Relaxed structures: Cu6InSn

Biaxial strain was applied to Cu6InSn in the (001) plane. Positive strain is tensile. The atoms and the rest of the lattice relaxed, so that the only stress is the imposed one.

Cu6InSn (P4/mmm), relaxed in PBE (VASP):
{"group": "P4/mmm", "cell": {"a": 3.869, "c": 7.763}, "sites": [["Cu", "1c", 0.5, 0.5, 0], ["Cu", "1d", 0.5, 0.5, 0.5], ["Cu", "4i", 0, 0.5, 0.2495], ["In", "1b", 0, 0, 0.5], ["Sn", "1a", 0, 0, 0]]}

Cu6InSn (P4/mmm), -1% biaxial strain in the (001) plane, relaxed in PBE (VASP):
{"group": "P4/mmm", "cell": {"a": 3.831, "c": 7.852}, "sites": [["Cu", "1c", 0.5, 0.5, 0], ["Cu", "1d", 0.5, 0.5, 0.5], ["Cu", "4i", 0, 0.5, 0.2494], ["In", "1b", 0, 0, 0.5], ["Sn", "1a", 0, 0, 0]]}

Cu6InSn (P4/mmm), -0.5% biaxial strain in the (001) plane, relaxed in PBE (VASP):
{"group": "P4/mmm", "cell": {"a": 3.85, "c": 7.807}, "sites": [["Cu", "1c", 0.5, 0.5, 0], ["Cu", "1d", 0.5, 0.5, 0.5], ["Cu", "4i", 0, 0.5, 0.2494], ["In", "1b", 0, 0, 0.5], ["Sn", "1a", 0, 0, 0]]}

Cu6InSn (P4/mmm), +0.5% biaxial strain in the (001) plane, relaxed in PBE (VASP):
{"group": "P4/mmm", "cell": {"a": 3.889, "c": 7.725}, "sites": [["Cu", "1c", 0.5, 0.5, 0], ["Cu", "1d", 0.5, 0.5, 0.5], ["Cu", "4i", 0, 0.5, 0.2495], ["In", "1b", 0, 0, 0.5], ["Sn", "1a", 0, 0, 0]]}

Cu6InSn (P4/mmm), +1% biaxial strain in the (001) plane, relaxed in PBE (VASP):
{"group": "P4/mmm", "cell": {"a": 3.908, "c": 7.679}, "sites": [["Cu", "1c", 0.5, 0.5, 0], ["Cu", "1d", 0.5, 0.5, 0.5], ["Cu", "4i", 0, 0.5, 0.2495], ["In", "1b", 0, 0, 0.5], ["Sn", "1a", 0, 0, 0]]}

Cu6InSn (P4/mmm), +1% biaxial strain in the (001) plane, other dimensions held, relaxed in PBE (VASP):
{"group": "P4/mmm", "cell": {"a": 3.908, "c": 7.764}, "sites": [["Cu", "1c", 0.5, 0.5, 0], ["Cu", "1d", 0.5, 0.5, 0.5], ["Cu", "4i", 0, 0.5, 0.2495], ["In", "1b", 0, 0, 0.5], ["Sn", "1a", 0, 0, 0]]}
